Relaxed structures: HfVS4

In HfVS4, every Hf atom was replaced by Ti or Zr. Each began in the structure of HfVS4, and the atoms and the lattice relaxed within its symmetry.

ZrVS4 (P-3m1), spin-polarized, unstable to distortion according to a learned potential, relaxed in PBE+D3(BJ) (VASP):
{"group": "P-3m1", "cell": {"a": 3.448, "c": 22.133}, "sites": [["S", "2d", "1/3", "2/3", 0.2009], ["S", "2d", "1/3", "2/3", 0.4419], ["S", "2d", "1/3", "2/3", 0.6792], ["S", "2d", "1/3", "2/3", 0.9389], ["V", "2c", 0, 0, 0.3812], ["Zr", "2c", 0, 0, 0.1309]]}

TiVS4 (P-3m1), held on the lattice of HfVS4, spin-polarized, relaxed in PBE+D3(BJ) (VASP):
{"group": "P-3m1", "cell": {"a": 3.433, "c": 22.263}, "sites": [["S", "2d", "1/3", "2/3", 0.1904], ["S", "2d", "1/3", "2/3", 0.4383], ["S", "2d", "1/3", "2/3", 0.6835], ["S", "2d", "1/3", "2/3", 0.9359], ["Ti", "2c", 0, 0, 0.1272], ["V", "2c", 0, 0, 0.3774]]}
